Relaxed structures: LaCuO3

In LaCuO3, one Cu atom in 8 was replaced by Ga, In or Sn. All runs used one cell of 40 atoms, in which the atoms and the lattice relaxed.

Ga substituting for Cu in LaCuO3 (R-3c), 1 in 8, relaxed in r2SCAN:
{"group": "R-3", "cell": {"a": 10.985, "c": 13.215}, "sites": [["Cu", "3b", 0, 0, 0.5], ["Cu", "9d", 0, 0.5, 0.5], ["Cu", "9e", 0, 0.5, 0], ["Ga", "3a", 0, 0, 0], ["La", "6c", 0, 0, 0.2502], ["La", "18f", 0.0042, 0.5019, 0.2502], ["O", "18f", 0.003, 0.7272, 0.7459], ["O", "18f", 0.0037, 0.7762, 0.2474], ["O", "18f", 0.0539, 0.8873, 0.9162], ["O", "18f", 0.0644, 0.1668, 0.4168]]}

Ga substituting for Cu in LaCuO3 (R-3c), 1 in 8, relaxed in PBEsol:
{"group": "R-3", "cell": {"a": 10.95, "c": 13.098}, "sites": [["Cu", "3b", 0, 0, 0.5], ["Cu", "9d", 0, 0.5, 0.5], ["Cu", "9e", 0, 0.5, 0], ["Ga", "3a", 0, 0, 0], ["La", "6c", 0, 0, 0.2504], ["La", "18f", 0.0048, 0.5022, 0.2502], ["O", "18f", 0.0032, 0.7256, 0.7456], ["O", "18f", 0.0038, 0.7781, 0.2472], ["O", "18f", 0.0521, 0.885, 0.916], ["O", "18f", 0.0631, 0.1669, 0.4169]]}

Ga substituting for Cu in LaCuO3 (R-3c), 1 in 8, relaxed in r2SCAN+SOC:
{"group": "R-3", "cell": {"a": 10.983, "c": 13.215}, "sites": [["Cu", "3b", 0, 0, 0.5], ["Cu", "9d", 0, 0.5, 0.5], ["Cu", "9e", 0, 0.5, 0], ["Ga", "3a", 0, 0, 0], ["La", "6c", 0, 0, 0.2503], ["La", "18f", 0.0042, 0.502, 0.2501], ["O", "18f", 0.0028, 0.7272, 0.7462], ["O", "18f", 0.0034, 0.7761, 0.2476], ["O", "18f", 0.054, 0.8873, 0.9162], ["O", "18f", 0.0644, 0.167, 0.4168]]}

Ga substituting for Cu in LaCuO3 (R-3c), 1 in 8, relaxed in HSE06 (doubtful: the cells may differ in a second way, such as a distortion that only some of them made, so their differences needn't come from the stated change):
{"group": "R-3", "cell": {"a": 11.073, "c": 13.151}, "sites": [["Cu", "3b", 0, 0, 0.5], ["Cu", "9d", 0, 0.5, 0.5], ["Cu", "9e", 0, 0.5, 0], ["Ga", "3a", 0, 0, 0], ["La", "6c", 0, 0, 0.2519], ["La", "18f", 0.0022, 0.4998, 0.2491], ["O", "18f", 0.0196, 0.791, 0.2522], ["O", "18f", 0.0226, 0.7307, 0.7473], ["O", "18f", 0.0475, 0.8824, 0.9132], ["O", "18f", 0.0611, 0.1696, 0.4187]]}

In substituting for Cu in LaCuO3 (R-3c), 1 in 8, relaxed in r2SCAN:
{"group": "R-3", "cell": {"a": 11.081, "c": 13.307}, "sites": [["Cu", "3b", 0, 0, 0.5], ["Cu", "9d", 0, 0.5, 0.5], ["Cu", "9e", 0, 0.5, 0], ["In", "3a", 0, 0, 0], ["La", "6c", 0, 0, 0.2521], ["La", "18f", 0.0113, 0.5042, 0.2502], ["O", "18f", 0.0068, 0.7261, 0.7404], ["O", "18f", 0.0089, 0.7828, 0.2444], ["O", "18f", 0.0481, 0.8728, 0.9117], ["O", "18f", 0.0682, 0.1667, 0.4171]]}

In substituting for Cu in LaCuO3 (R-3c), 1 in 8, relaxed in PBEsol:
{"group": "R-3", "cell": {"a": 11.044, "c": 13.186}, "sites": [["Cu", "3b", 0, 0, 0.5], ["Cu", "9d", 0, 0.5, 0.5], ["Cu", "9e", 0, 0.5, 0], ["In", "3a", 0, 0, 0], ["La", "6c", 0, 0, 0.2521], ["La", "18f", 0.012, 0.504, 0.2505], ["O", "18f", 0.0077, 0.7253, 0.7398], ["O", "18f", 0.0089, 0.7844, 0.2439], ["O", "18f", 0.0457, 0.8702, 0.9118], ["O", "18f", 0.0675, 0.1667, 0.417]]}

In substituting for Cu in LaCuO3 (R-3c), 1 in 8, relaxed in r2SCAN+SOC:
{"group": "R-3", "cell": {"a": 11.082, "c": 13.303}, "sites": [["Cu", "3b", 0, 0, 0.5], ["Cu", "9d", 0, 0.5, 0.5], ["Cu", "9e", 0, 0.5, 0], ["In", "3a", 0, 0, 0], ["La", "6c", 0, 0, 0.2523], ["La", "18f", 0.011, 0.5042, 0.2502], ["O", "18f", 0.0066, 0.726, 0.7406], ["O", "18f", 0.0089, 0.7828, 0.2444], ["O", "18f", 0.0484, 0.8729, 0.9119], ["O", "18f", 0.0679, 0.1667, 0.417]]}

In substituting for Cu in LaCuO3 (R-3c), 1 in 8, relaxed in HSE06 (doubtful: the cells may differ in a second way, such as a distortion that only some of them made, so their differences needn't come from the stated change):
{"group": "R-3", "cell": {"a": 11.172, "c": 13.256}, "sites": [["Cu", "3b", 0, 0, 0.5], ["Cu", "9d", 0, 0.5, 0.5], ["Cu", "9e", 0, 0.5, 0], ["In", "3a", 0, 0, 0], ["La", "6c", 0, 0, 0.2538], ["La", "18f", 0.0081, 0.5009, 0.2485], ["O", "18f", 0.0257, 0.7968, 0.2498], ["O", "18f", 0.0296, 0.7307, 0.7424], ["O", "18f", 0.0427, 0.8708, 0.9066], ["O", "18f", 0.0652, 0.1692, 0.4188]]}

Sn substituting for Cu in LaCuO3 (R-3c), 1 in 8, relaxed in r2SCAN:
{"group": "R-3", "cell": {"a": 11.077, "c": 13.314}, "sites": [["Cu", "3b", 0, 0, 0.5], ["Cu", "9d", 0, 0.5, 0.5], ["Cu", "9e", 0, 0.5, 0], ["La", "6c", 0, 0, 0.2528], ["La", "18f", 0.013, 0.5034, 0.2502], ["O", "18f", 0.0075, 0.7811, 0.2445], ["O", "18f", 0.008, 0.7278, 0.7407], ["O", "18f", 0.0429, 0.8752, 0.9137], ["O", "18f", 0.0694, 0.1667, 0.4173], ["Sn", "3a", 0, 0, 0]]}

Sn substituting for Cu in LaCuO3 (R-3c), 1 in 8, relaxed in PBEsol:
{"group": "R-3", "cell": {"a": 11.035, "c": 13.204}, "sites": [["Cu", "3b", 0, 0, 0.5], ["Cu", "9d", 0, 0.5, 0.5], ["Cu", "9e", 0, 0.5, 0], ["La", "6c", 0, 0, 0.2528], ["La", "18f", 0.014, 0.5032, 0.2505], ["O", "18f", 0.0077, 0.7827, 0.2441], ["O", "18f", 0.009, 0.7272, 0.7396], ["O", "18f", 0.0409, 0.8726, 0.913], ["O", "18f", 0.0691, 0.1668, 0.4173], ["Sn", "3a", 0, 0, 0]]}

Sn substituting for Cu in LaCuO3 (R-3c), 1 in 8, relaxed in r2SCAN+SOC:
{"group": "R-3", "cell": {"a": 11.075, "c": 13.315}, "sites": [["Cu", "3b", 0, 0, 0.5], ["Cu", "9d", 0, 0.5, 0.5], ["Cu", "9e", 0, 0.5, 0], ["La", "6c", 0, 0, 0.2527], ["La", "18f", 0.013, 0.5033, 0.2502], ["O", "18f", 0.0075, 0.7811, 0.2445], ["O", "18f", 0.0081, 0.7279, 0.7407], ["O", "18f", 0.0429, 0.8752, 0.9137], ["O", "18f", 0.0694, 0.1668, 0.4173], ["Sn", "3a", 0, 0, 0]]}

Sn substituting for Cu in LaCuO3 (R-3c), 1 in 8, relaxed in HSE06 (doubtful: the cells may differ in a second way, such as a distortion that only some of them made, so their differences needn't come from the stated change):
{"group": "R-3", "cell": {"a": 11.179, "c": 13.245}, "sites": [["Cu", "3b", 0, 0, 0.5], ["Cu", "9d", 0, 0.5, 0.5], ["Cu", "9e", 0, 0.5, 0], ["La", "6c", 0, 0, 0.2537], ["La", "18f", 0.0116, 0.4994, 0.2493], ["O", "18f", 0.0211, 0.7936, 0.2502], ["O", "18f", 0.0335, 0.6328, 0.4091], ["O", "18f", 0.0348, 0.8722, 0.9093], ["O", "18f", 0.07, 0.1739, 0.418], ["Sn", "3a", 0, 0, 0]]}
